Relaxed structures: Zr5Zn

In Zr5Zn, every Zr atom was replaced by Nb, Hf or Ta. Each began in the structure of Zr5Zn, and the atoms and the lattice relaxed within its symmetry.

Zr5Zn (P-62m), relaxed in PBEsol (our DFT code):
{"group": "P-62m", "cell": {"a": 5.354, "c": 5.062}, "sites": [["Zn", "1a", 0, 0, 0], ["Zr", "2c", "1/3", "2/3", 0], ["Zr", "3g", 0, 0.3182, 0.5]]}

Zr5Zn (P-62m), relaxed in OFR2 (VASP):
{"group": "P-62m", "cell": {"a": 5.401, "c": 5.069}, "sites": [["Zn", "1a", 0, 0, 0], ["Zr", "2c", "1/3", "2/3", 0], ["Zr", "3g", 0, 0.3177, 0.5]]}

Zr5Zn (P-62m), relaxed in HSE06 (our DFT code):
{"group": "P-62m", "cell": {"a": 5.483, "c": 5.076}, "sites": [["Zn", "1a", 0, 0, 0], ["Zr", "2c", "1/3", "2/3", 0], ["Zr", "3g", 0, 0.3168, 0.5]]}

Nb5Zn (P-62m), unstable to distortion according to a learned potential, relaxed in HSE06 (our DFT code):
{"group": "P-62m", "cell": {"a": 5.029, "c": 4.856}, "sites": [["Nb", "2c", "1/3", "2/3", 0], ["Nb", "3g", 0, 0.3365, 0.5], ["Zn", "1a", 0, 0, 0]]}

Hf5Zn (P-62m), relaxed in HSE06 (our DFT code):
{"group": "P-62m", "cell": {"a": 5.46, "c": 4.991}, "sites": [["Hf", "2c", "1/3", "2/3", 0], ["Hf", "3g", 0, 0.3202, 0.5], ["Zn", "1a", 0, 0, 0]]}

Ta5Zn (P-62m), unstable to distortion according to a learned potential, relaxed in OFR2 (VASP):
{"group": "P-62m", "cell": {"a": 5.005, "c": 4.841}, "sites": [["Ta", "2c", "1/3", "2/3", 0], ["Ta", "3g", 0, 0.3352, 0.5], ["Zn", "1a", 0, 0, 0]]}

Ta5Zn (P-62m), unstable to distortion according to a learned potential, relaxed in HSE06 (our DFT code):
{"group": "P-62m", "cell": {"a": 5.05, "c": 4.861}, "sites": [["Ta", "2c", "1/3", "2/3", 0], ["Ta", "3g", 0, 0.338, 0.5], ["Zn", "1a", 0, 0, 0]]}

Nb5Zn (P-62m), held on the lattice of Zr5Zn, relaxed in PBEsol (our DFT code):
{"group": "P-62m", "cell": {"a": 5.354, "c": 5.062}, "sites": [["Nb", "2c", "1/3", "2/3", 0], ["Nb", "3g", 0, 0.3447, 0.5], ["Zn", "1a", 0, 0, 0]]}

Nb5Zn (P-62m), held on the lattice of Zr5Zn, relaxed in HSE06 (our DFT code):
{"group": "P-62m", "cell": {"a": 5.483, "c": 5.076}, "sites": [["Nb", "2c", "1/3", "2/3", 0], ["Nb", "3g", 0, 0.3551, 0.5], ["Zn", "1a", 0, 0, 0]]}
